Relaxed structures from a DFT study of Sn on Se's site in GeSe (Pnma)

They can include metastable forms and reference structures, such as a clean host or a free molecule. Learned potentials proposed many of the starting structures, and made any amorphous part.

A periodic cell (Ge48Se47Sn), relaxed in r2SCAN+rVV10:
96
Lattice="-10.9665 0 9.0978 10.9665 0 9.0978 0 11.3908 9.0978" pbc="T T T"
Se -1.625 0.952 2.286
Ge -1.36 2.843 3.985
Sn 3.799 0.968 4.741
Ge 1.375 4.802 5.044
Ge 0.593 0.915 5.441
Ge -4.164 0.946 6.218
Se 1.576 2.903 6.785
Se 1.624 6.686 6.77
Se -1.605 4.751 6.869
Se -1.603 0.95 6.965
Ge 4.11 2.756 7.17
Ge -1.334 2.938 8.65
Ge -1.322 6.661 8.559
Se 3.922 0.964 8.935
Se 3.876 4.762 9.034
Se -7.079 0.944 9.123
Se -3.848 2.846 9.135
Se 7.124 2.854 9.122
Se -3.838 6.641 9.126
Ge 1.422 0.955 9.555
Ge 1.41 4.751 9.591
Ge -9.562 0.959 9.723
Ge 1.36 8.561 9.681
Ge 6.824 0.945 10.803
Ge -4.16 4.739 10.843
Ge 6.833 4.749 10.831
Ge -4.133 8.534 10.817
Ge -4.129 0.954 10.854
Se 1.655 2.828 11.277
Se -1.615 0.954 11.405
Se -1.625 4.742 11.426
Se 1.61 6.63 11.351
Se -1.603 8.535 11.414
Se 1.653 10.447 11.404
Se -9.25 2.808 11.456
Ge 4.142 2.848 11.887
Ge 4.109 6.61 11.892
Ge -6.855 6.698 11.876
Ge -6.737 2.932 12.023
Ge 4.135 10.383 11.999
Ge -1.341 2.848 13.112
Ge -1.334 6.634 13.131
Ge -1.355 10.445 13.071
Se 3.889 0.952 13.595
Se 3.882 4.713 13.599
Se -7.084 4.856 13.644
Se 3.858 8.455 13.637
Se -7.089 8.59 13.583
Se -3.844 2.821 13.74
Se 7.12 2.849 13.67
Se -3.839 6.642 13.699
Se 7.117 6.643 13.701
Se -3.841 10.436 13.669
Ge 1.391 0.952 14.193
Ge 1.388 4.713 14.193
Ge 1.357 8.469 14.184
Ge -4.123 4.755 15.42
Ge 6.848 4.751 15.406
Ge -4.118 8.534 15.4
Ge 6.815 8.537 15.415
Ge -3.997 0.956 15.501
Se 1.651 2.833 15.908
Se 1.637 6.596 15.898
Se 1.557 10.371 15.939
Se -1.516 0.95 15.995
Se -1.607 4.747 15.972
Se -1.61 8.539 15.98
Se 9.338 8.549 15.957
Ge 4.079 10.652 16.178
Ge 4.139 2.842 16.515
Ge 4.148 6.644 16.519
Ge -6.837 6.663 16.483
Ge -6.831 10.446 16.509
Ge -1.32 2.873 17.698
Ge -1.334 6.633 17.68
Ge 9.647 10.414 17.691
Ge -1.345 10.354 17.762
Se 3.867 4.728 18.21
Se -3.855 6.649 18.242
Se 3.903 8.53 18.161
Se -7.111 8.554 18.195
Se -3.856 10.449 18.237
Se 7.131 10.433 18.22
Ge 1.45 8.525 18.675
Ge 1.376 4.701 18.831
Ge -4.17 8.557 19.952
Se 1.65 10.461 20.36
Se -1.603 4.751 20.515
Se 1.607 6.646 20.471
Se -1.64 8.552 20.526
Ge 4.136 10.454 20.966
Ge -1.341 6.661 22.227
Ge -1.358 10.45 22.211
Se -3.871 10.482 22.836
Ge 1.379 8.581 23.275
Se 1.649 10.459 25.002

A periodic cell (Ge24Se23Sn, charge -1, atomic moments summing to 0.6 μB), relaxed in r2SCAN+rVV10:
48
Lattice="0 -3.7969 -9.0978 0 -11.3908 0 -10.9665 0 -4.5489" pbc="T T T"
Se -9.112 -12.303 -11.473
Se -9.25 -8.521 -11.524
Se -9.098 -4.727 -11.5
Ge -6.633 -12.202 -10.762
Ge -6.801 -8.483 -10.797
Ge -6.608 -4.769 -10.761
Ge -1.382 -12.368 -9.627
Ge -1.413 -8.577 -9.604
Ge -1.394 -4.77 -9.609
Se -7.178 -10.339 -9.125
Se -7.175 -6.646 -9.117
Se -3.819 -12.407 -8.974
Se -3.853 -8.614 -8.976
Sn -7.168 -2.791 -9.04
Se -3.827 -4.8 -8.949
Ge -9.687 -10.416 -8.619
Ge -9.691 -6.63 -8.629
Ge -9.798 -2.821 -8.54
Ge -4.121 -10.523 -7.291
Ge -4.083 -6.725 -7.26
Ge -4.077 -2.93 -7.238
Se -9.479 -12.272 -6.881
Se -9.398 -8.517 -6.933
Se -9.478 -4.755 -6.894
Se -1.61 -10.49 -6.753
Se -1.567 -6.702 -6.777
Se -1.558 -2.866 -6.766
Ge -6.983 -12.364 -6.502
Ge -6.988 -4.58 -6.537
Ge -6.886 -8.479 -6.385
Ge -1.289 -8.577 -5.083
Ge -1.234 -4.751 -5.073
Ge -1.279 -12.382 -5.044
Se -7.16 -6.558 -4.762
Se -7.151 -2.809 -4.769
Se -7.112 -10.413 -4.718
Se -3.798 -8.606 -4.556
Se -3.743 -4.8 -4.612
Se -3.806 -12.404 -4.543
Ge -9.571 -6.665 -4.086
Ge -9.591 -2.811 -4.055
Ge -9.522 -10.405 -4.034
Ge -4.262 -10.513 -2.895
Ge -4.273 -6.711 -2.918
Ge -4.32 -2.93 -2.922
Se -1.794 -10.479 -2.187
Se -1.789 -6.68 -2.19
Se -1.844 -2.875 -2.142

A periodic cell (Ge48Se47Sn, charge -1, atomic moments summing to 0.6 μB), relaxed in r2SCAN+rVV10:
96
Lattice="-10.9665 0 9.0978 10.9665 0 9.0978 0 11.3908 9.0978" pbc="T T T"
Se -1.606 0.957 2.297
Ge -1.341 2.836 4.015
Sn 3.858 0.962 4.628
Ge 1.326 4.793 5.048
Ge 1.199 0.961 5.201
Ge -4.204 0.947 6.257
Se 1.584 6.681 6.75
Se 1.455 2.915 6.834
Se -1.715 0.949 6.896
Se -1.663 4.744 6.864
Ge 3.95 2.802 7.191
Ge -1.425 2.851 8.586
Ge -1.388 6.653 8.558
Se 3.818 0.962 8.937
Se 3.845 4.761 9.017
Se -7.099 0.958 9.068
Se 7.092 2.841 9.109
Se -3.928 2.859 9.145
Se -3.894 6.658 9.108
Ge 1.318 0.958 9.568
Ge 1.356 4.788 9.592
Ge 1.344 8.589 9.65
Ge -9.58 0.962 9.688
Ge -4.189 0.948 10.847
Ge 6.847 0.954 10.823
Ge 6.829 4.741 10.812
Ge -4.204 4.75 10.848
Ge -4.142 8.548 10.812
Se 1.597 2.85 11.271
Se 1.589 6.662 11.339
Se -1.658 0.951 11.387
Se -9.26 2.86 11.364
Se -1.646 4.756 11.388
Se -1.626 8.552 11.383
Se 1.7 10.45 11.364
Ge 4.096 2.847 11.859
Ge 4.09 6.631 11.904
Ge -6.873 6.69 11.9
Ge -6.723 2.972 11.959
Ge 4.24 10.353 11.951
Ge -1.353 2.854 13.078
Ge -1.369 6.652 13.083
Ge -1.338 10.458 13.102
Se 3.833 0.956 13.567
Se 3.841 4.713 13.581
Se -7.118 4.849 13.64
Se 3.849 8.471 13.642
Se -7.126 8.601 13.579
Se 7.099 2.845 13.673
Se -3.86 2.858 13.664
Se 7.084 6.641 13.675
Se -3.877 6.652 13.666
Se -3.865 10.45 13.658
Ge 1.327 8.517 14.146
Ge 1.327 0.957 14.171
Ge 1.334 4.726 14.16
Ge -4.156 0.955 15.357
Ge 6.805 4.744 15.38
Ge -4.14 4.76 15.382
Ge -4.157 8.549 15.364
Ge 6.811 8.536 15.381
Se 1.585 6.628 15.85
Se -1.627 0.952 15.939
Se 1.604 2.843 15.877
Se -1.634 4.749 15.94
Se 9.32 8.551 15.943
Se 1.456 10.397 15.929
Se -1.659 8.551 15.953
Ge 3.952 10.517 16.285
Ge 4.098 6.648 16.431
Ge -6.871 6.655 16.432
Ge 4.113 2.854 16.458
Ge -6.852 10.449 16.459
Ge -1.362 2.85 17.647
Ge -1.393 6.649 17.655
Ge -1.426 10.437 17.684
Ge 9.591 10.446 17.652
Se 3.84 4.764 18.135
Se -7.131 8.539 18.137
Se 3.844 8.547 18.104
Se -3.898 6.636 18.209
Se -3.926 10.431 18.248
Se 7.081 10.453 18.21
Ge 1.358 8.522 18.683
Ge 1.344 4.727 18.753
Ge -4.19 8.539 19.955
Se 1.593 6.652 20.436
Se 1.598 10.451 20.363
Se -1.623 4.743 20.492
Se -1.633 8.542 20.487
Ge 4.096 10.463 20.951
Ge -1.374 6.648 22.187
Ge -1.356 10.442 22.179
Se -3.863 10.44 22.764
Ge 1.332 8.582 23.257
Se 1.604 10.462 24.976

A periodic cell (Ge24Se23Sn, charge -1, atomic moments summing to 0.6 μB), relaxed in r2SCAN+rVV10:
48
Lattice="0 -3.7969 -9.0978 0 -11.3908 0 -10.9665 0 -4.5489" pbc="T T T"
Se -9.276 -12.248 -11.511
Se -9.285 -8.504 -11.546
Se -9.238 -4.758 -11.519
Ge -6.761 -4.799 -10.905
Ge -6.838 -12.123 -10.843
Ge -6.831 -8.475 -10.831
Ge -1.352 -12.397 -9.525
Ge -1.363 -8.579 -9.539
Ge -1.396 -4.775 -9.492
Se -7.241 -10.324 -9.164
Se -7.205 -6.619 -9.194
Sn -6.999 -2.79 -9.173
Se -3.854 -12.361 -9.059
Se -3.89 -4.858 -9.079
Se -3.844 -8.629 -9.005
Ge -9.701 -6.612 -8.593
Ge -9.678 -2.8 -8.586
Ge -9.727 -10.421 -8.547
Ge -4.687 -2.941 -7.578
Ge -4.126 -10.543 -7.312
Ge -4.171 -6.716 -7.349
Se -9.341 -12.309 -6.887
Se -9.331 -8.511 -6.896
Se -9.349 -4.711 -6.931
Se -1.609 -10.492 -6.791
Se -1.655 -6.656 -6.806
Se -1.673 -2.895 -6.792
Ge -6.832 -12.289 -6.368
Ge -6.829 -4.708 -6.377
Ge -6.833 -8.518 -6.334
Ge -1.164 -12.462 -5.152
Ge -1.243 -8.562 -5.151
Ge -1.225 -4.708 -5.149
Se -7.161 -6.606 -4.695
Se -7.14 -2.826 -4.725
Se -7.154 -10.393 -4.639
Se -3.643 -12.412 -4.475
Se -3.691 -8.605 -4.48
Se -3.695 -4.823 -4.481
Ge -9.638 -6.608 -4.138
Ge -9.62 -2.818 -4.131
Ge -9.639 -10.415 -4.026
Ge -4.067 -10.539 -2.833
Ge -4.078 -6.711 -2.807
Ge -4.133 -2.917 -2.829
Se -1.633 -10.489 -2.128
Se -1.617 -6.699 -2.126
Se -1.67 -2.879 -2.102

A periodic cell (Ge24Se23Sn, charge -1, atomic moments summing to 0.6 μB), relaxed in r2SCAN+rVV10:
48
Lattice="0 -3.7969 -9.0978 0 -11.3908 0 -10.9665 0 -4.5489" pbc="T T T"
Se -9.282 -12.219 -11.508
Se -9.297 -8.494 -11.516
Se -9.251 -4.741 -11.5
Ge -6.794 -4.838 -10.893
Ge -6.845 -12.077 -10.849
Ge -6.843 -8.455 -10.807
Ge -1.367 -12.414 -9.517
Ge -1.353 -8.603 -9.533
Ge -1.404 -4.776 -9.478
Sn -7.059 -2.78 -9.226
Se -7.225 -10.306 -9.142
Se -7.219 -6.608 -9.15
Se -3.903 -4.88 -9.055
Se -3.868 -12.379 -9.047
Se -3.831 -8.627 -8.978
Ge -9.712 -10.393 -8.503
Ge -9.717 -6.602 -8.548
Ge -9.696 -2.783 -8.529
Ge -4.818 -2.961 -7.578
Ge -4.11 -10.563 -7.313
Ge -4.121 -6.722 -7.319
Se -9.36 -4.7 -6.89
Se -9.307 -12.285 -6.841
Se -1.607 -10.519 -6.76
Se -9.312 -8.487 -6.843
Se -1.62 -6.683 -6.777
Se -1.614 -2.892 -6.748
Ge -6.796 -12.264 -6.314
Ge -6.8 -8.486 -6.31
Ge -6.848 -4.66 -6.338
Ge -1.159 -12.484 -5.117
Ge -1.256 -8.595 -5.121
Ge -1.204 -4.72 -5.135
Se -7.132 -6.565 -4.677
Se -7.143 -2.796 -4.674
Se -7.103 -10.376 -4.603
Se -3.658 -12.431 -4.456
Se -3.71 -8.629 -4.464
Se -3.687 -4.829 -4.489
Ge -9.628 -6.574 -4.123
Ge -9.631 -2.803 -4.104
Ge -9.594 -10.391 -4.032
Ge -4.079 -10.561 -2.81
Ge -4.074 -6.713 -2.801
Ge -4.122 -2.941 -2.817
Se -1.633 -10.504 -2.121
Se -1.605 -6.709 -2.12
Se -1.667 -2.893 -2.085

A periodic cell (Ge24Se23Sn), relaxed in HSE06:
48
Lattice="0 -3.7969 -9.0978 0 -11.3908 0 -10.9665 0 -4.5489" pbc="T T T"
Ge -9.543 -6.501 -12.951
Se -9.05 -12.265 -11.515
Se -9.179 -8.49 -11.438
Se -8.873 -4.597 -11.34
Ge -6.578 -12.128 -10.75
Ge -6.746 -8.486 -10.657
Ge -6.268 -4.813 -10.569
Ge -1.438 -12.393 -9.644
Ge -1.428 -8.596 -9.621
Ge -1.447 -4.803 -9.631
Sn -7.235 -2.768 -9.139
Se -7.155 -10.368 -9.029
Se -7.132 -6.624 -8.992
Se -3.855 -12.44 -8.948
Se -3.843 -8.647 -8.943
Se -3.843 -4.836 -8.86
Ge -9.675 -10.406 -8.627
Ge -9.671 -6.588 -8.639
Ge -9.839 -2.816 -8.458
Ge -4.119 -10.542 -7.261
Ge -4.036 -6.792 -7.191
Ge -4.032 -2.93 -7.166
Se -9.401 -8.49 -6.956
Se -9.577 -12.266 -6.836
Se -1.517 -6.707 -6.758
Se -9.537 -4.719 -6.844
Se -1.54 -2.863 -6.758
Se -1.623 -10.507 -6.748
Ge -7.119 -12.353 -6.488
Ge -6.878 -8.441 -6.489
Ge -7.074 -4.572 -6.477
Ge -1.307 -8.597 -5.073
Ge -1.263 -4.756 -5.073
Ge -1.324 -12.377 -5.025
Se -7.068 -10.418 -4.822
Se -7.116 -6.513 -4.814
Se -3.74 -4.806 -4.679
Se -7.164 -2.763 -4.718
Se -3.828 -12.408 -4.587
Se -3.808 -8.6 -4.574
Ge -9.536 -6.614 -4.066
Ge -9.444 -10.437 -3.979
Ge -4.23 -6.67 -2.957
Ge -4.347 -2.953 -3.006
Ge -4.266 -10.517 -2.944
Se -1.837 -10.511 -2.2
Se -1.78 -6.697 -2.213
Se -1.913 -2.901 -2.16

A periodic cell (Ge24Se23Sn, charge -1, net moment 1 μB), relaxed in HSE06:
48
Lattice="0 -3.7969 -9.0978 0 -11.3908 0 -10.9665 0 -4.5489" pbc="T T T"
Se -9.248 -8.499 -11.488
Se -9.107 -12.272 -11.436
Se -9.069 -4.702 -11.437
Ge -6.637 -12.179 -10.744
Ge -6.817 -8.48 -10.741
Ge -6.575 -4.782 -10.728
Ge -1.352 -12.379 -9.65
Ge -1.384 -8.579 -9.626
Ge -1.388 -4.792 -9.637
Se -7.158 -10.341 -9.081
Se -7.161 -6.629 -9.075
Se -3.789 -12.421 -8.97
Se -3.817 -8.626 -8.966
Sn -7.15 -2.785 -9.035
Se -3.808 -4.816 -8.939
Ge -9.652 -10.412 -8.595
Ge -9.659 -6.604 -8.6
Ge -9.772 -2.808 -8.491
Ge -4.108 -10.531 -7.29
Ge -4.07 -6.742 -7.257
Ge -4.067 -2.929 -7.245
Se -9.367 -8.508 -6.924
Se -9.454 -4.736 -6.857
Se -9.465 -12.258 -6.846
Se -1.622 -10.493 -6.725
Se -1.57 -6.69 -6.742
Se -1.568 -2.875 -6.727
Ge -6.977 -12.325 -6.459
Ge -6.969 -4.582 -6.481
Ge -6.864 -8.459 -6.361
Ge -1.311 -8.582 -5.062
Ge -1.304 -12.388 -5.01
Ge -1.293 -4.761 -5.038
Se -7.105 -10.38 -4.694
Se -7.171 -6.549 -4.739
Se -7.146 -2.78 -4.735
Se -3.812 -12.403 -4.551
Se -3.779 -4.804 -4.621
Se -3.807 -8.595 -4.547
Ge -9.576 -6.646 -4.057
Ge -9.502 -10.391 -3.972
Ge -9.585 -2.768 -4
Ge -4.244 -10.514 -2.899
Ge -4.236 -6.687 -2.909
Ge -4.33 -2.931 -2.947
Se -1.779 -10.491 -2.205
Se -1.752 -6.686 -2.205
Se -1.848 -2.889 -2.173

A periodic cell (Ge24Se23Sn, charge -2), relaxed in HSE06:
48
Lattice="0 -3.7969 -9.0978 0 -11.3908 0 -10.9665 0 -4.5489" pbc="T T T"
Ge -9.641 -14.187 -13.081
Se -9.23 -12.232 -11.482
Se -9.281 -8.502 -11.516
Se -9.213 -4.745 -11.492
Ge -6.756 -12.118 -10.856
Ge -6.726 -4.825 -10.893
Ge -6.843 -8.464 -10.737
Ge -1.401 -12.403 -9.494
Ge -1.383 -8.591 -9.485
Ge -1.449 -4.776 -9.466
Sn -7.088 -2.787 -9.204
Se -3.895 -12.365 -9.064
Se -7.22 -10.34 -9.1
Se -7.225 -6.601 -9.108
Se -3.935 -4.864 -9.052
Se -3.861 -8.623 -8.983
Ge -9.679 -10.406 -8.509
Ge -9.71 -6.611 -8.536
Ge -9.658 -2.795 -8.52
Ge -4.859 -2.945 -7.599
Ge -4.113 -10.558 -7.314
Ge -4.133 -6.711 -7.318
Se -9.41 -4.718 -6.856
Se -9.357 -12.279 -6.819
Se -1.611 -10.496 -6.814
Se -9.325 -8.506 -6.845
Se -1.631 -6.659 -6.807
Se -1.53 -2.886 -6.763
Ge -6.93 -4.668 -6.387
Ge -6.881 -12.279 -6.34
Ge -6.831 -8.505 -6.316
Ge -1.254 -8.58 -5.18
Ge -1.047 -12.466 -5.145
Ge -1.16 -4.699 -5.13
Se -7.158 -6.564 -4.713
Se -7.164 -2.815 -4.696
Se -7.151 -10.386 -4.61
Se -3.569 -12.436 -4.481
Se -3.683 -8.612 -4.486
Se -3.636 -4.813 -4.498
Ge -9.615 -6.606 -4.11
Ge -9.631 -2.797 -4.081
Ge -4.075 -10.574 -2.867
Ge -4.05 -6.697 -2.819
Ge -4.12 -2.921 -2.85
Se -1.665 -10.496 -2.093
Se -1.594 -6.709 -2.088
Se -1.686 -2.894 -2.054

A periodic cell (Ge24Se23Sn), relaxed in DD-RSH-CAM:
48
Lattice="0 -3.7969 -9.0978 0 -11.3908 0 -10.9665 0 -4.5489" pbc="T T T"
Ge -9.555 -6.505 -12.954
Se -9.043 -12.267 -11.51
Se -9.177 -8.493 -11.441
Se -8.868 -4.601 -11.341
Ge -6.561 -12.127 -10.748
Ge -6.733 -8.485 -10.658
Ge -6.247 -4.808 -10.567
Ge -1.428 -12.392 -9.643
Ge -1.417 -8.593 -9.62
Ge -1.437 -4.802 -9.629
Sn -7.23 -2.763 -9.118
Se -3.855 -12.442 -8.951
Se -7.154 -10.366 -9.025
Se -7.135 -6.622 -8.991
Se -3.84 -8.649 -8.942
Se -3.84 -4.838 -8.86
Ge -9.688 -10.407 -8.629
Ge -9.687 -6.588 -8.641
Ge -9.86 -2.817 -8.459
Ge -4.125 -10.545 -7.259
Ge -4.038 -6.794 -7.184
Ge -4.037 -2.933 -7.16
Se -9.407 -8.49 -6.954
Se -9.583 -12.264 -6.83
Se -1.619 -10.508 -6.751
Se -1.505 -6.706 -6.763
Se -9.538 -4.721 -6.84
Se -1.534 -2.863 -6.765
Ge -7.115 -12.349 -6.489
Ge -6.872 -8.438 -6.493
Ge -7.065 -4.569 -6.481
Ge -1.293 -8.596 -5.073
Ge -1.25 -4.753 -5.074
Ge -1.312 -12.379 -5.024
Se -7.071 -10.414 -4.817
Se -7.12 -6.512 -4.814
Se -3.737 -4.805 -4.689
Se -7.163 -2.763 -4.718
Se -3.828 -12.41 -4.593
Se -3.807 -8.599 -4.58
Ge -9.55 -6.62 -4.067
Ge -9.456 -10.437 -3.977
Ge -4.244 -6.669 -2.959
Ge -4.37 -2.953 -3.009
Ge -4.28 -10.518 -2.948
Se -1.842 -10.511 -2.201
Se -1.784 -6.696 -2.214
Se -1.924 -2.899 -2.161

A periodic cell (Ge24Se23Sn, charge -1, net moment 1 μB), relaxed in DD-RSH-CAM:
48
Lattice="0 -3.7969 -9.0978 0 -11.3908 0 -10.9665 0 -4.5489" pbc="T T T"
Se -9.248 -8.499 -11.487
Se -9.106 -12.273 -11.433
Se -9.063 -4.703 -11.436
Ge -6.625 -12.177 -10.748
Ge -6.806 -8.479 -10.744
Ge -6.556 -4.779 -10.727
Ge -1.341 -12.378 -9.649
Ge -1.373 -8.578 -9.624
Ge -1.376 -4.791 -9.635
Se -7.156 -10.34 -9.08
Se -7.16 -6.629 -9.073
Se -3.788 -12.424 -8.971
Se -3.816 -8.627 -8.967
Sn -7.152 -2.779 -9.018
Se -3.805 -4.818 -8.94
Ge -9.664 -10.414 -8.598
Ge -9.672 -6.603 -8.602
Ge -9.798 -2.809 -8.488
Ge -4.116 -10.533 -7.289
Ge -4.076 -6.742 -7.253
Ge -4.071 -2.933 -7.24
Se -9.37 -8.508 -6.924
Se -9.454 -4.738 -6.852
Se -9.47 -12.257 -6.84
Se -1.619 -10.495 -6.728
Se -1.563 -6.689 -6.747
Se -1.561 -2.875 -6.733
Ge -6.969 -12.324 -6.46
Ge -6.956 -4.581 -6.483
Ge -6.856 -8.458 -6.363
Ge -1.3 -8.581 -5.062
Ge -1.292 -12.39 -5.008
Ge -1.28 -4.76 -5.037
Se -7.108 -10.379 -4.691
Se -7.175 -6.548 -4.738
Se -7.145 -2.779 -4.734
Se -3.811 -12.406 -4.555
Se -3.807 -8.594 -4.552
Se -3.776 -4.805 -4.628
Ge -9.59 -6.647 -4.058
Ge -9.514 -10.392 -3.972
Ge -9.597 -2.77 -4.001
Ge -4.256 -10.515 -2.902
Ge -4.248 -6.686 -2.91
Ge -4.351 -2.932 -2.949
Se -1.782 -10.491 -2.207
Se -1.753 -6.685 -2.207
Se -1.855 -2.888 -2.173

A periodic cell (Ge24Se23Sn, charge -2), relaxed in DD-RSH-CAM:
48
Lattice="0 -3.7969 -9.0978 0 -11.3908 0 -10.9665 0 -4.5489" pbc="T T T"
Ge -9.653 -14.187 -13.083
Se -9.23 -12.228 -11.482
Se -9.281 -8.503 -11.516
Se -9.211 -4.746 -11.49
Ge -6.749 -12.108 -10.862
Ge -6.715 -4.829 -10.897
Ge -6.835 -8.461 -10.735
Ge -1.391 -12.403 -9.494
Ge -1.378 -8.592 -9.479
Ge -1.436 -4.777 -9.463
Sn -7.104 -2.782 -9.199
Se -3.895 -12.371 -9.063
Se -7.221 -10.338 -9.097
Se -7.226 -6.598 -9.102
Se -3.866 -8.624 -8.986
Se -3.929 -4.86 -9.05
Ge -9.694 -10.406 -8.51
Ge -9.725 -6.611 -8.536
Ge -9.693 -2.796 -8.512
Ge -4.851 -2.949 -7.583
Ge -4.122 -10.559 -7.313
Ge -4.142 -6.712 -7.316
Se -9.36 -12.278 -6.813
Se -1.609 -10.495 -6.82
Se -9.326 -8.506 -6.844
Se -1.628 -6.658 -6.813
Se -9.414 -4.719 -6.849
Se -1.521 -2.886 -6.771
Ge -6.919 -4.668 -6.388
Ge -6.87 -12.28 -6.341
Ge -6.821 -8.505 -6.317
Ge -1.239 -8.579 -5.183
Ge -1.03 -12.463 -5.146
Ge -1.148 -4.699 -5.13
Se -7.157 -6.565 -4.712
Se -7.16 -2.816 -4.694
Se -7.151 -10.386 -4.605
Se -3.564 -12.439 -4.486
Se -3.679 -8.611 -4.492
Se -3.633 -4.814 -4.504
Ge -9.628 -6.604 -4.117
Ge -9.64 -2.798 -4.085
Ge -4.083 -10.575 -2.871
Ge -4.133 -2.923 -2.852
Ge -4.056 -6.697 -2.82
Se -1.665 -10.497 -2.094
Se -1.591 -6.709 -2.089
Se -1.69 -2.896 -2.053
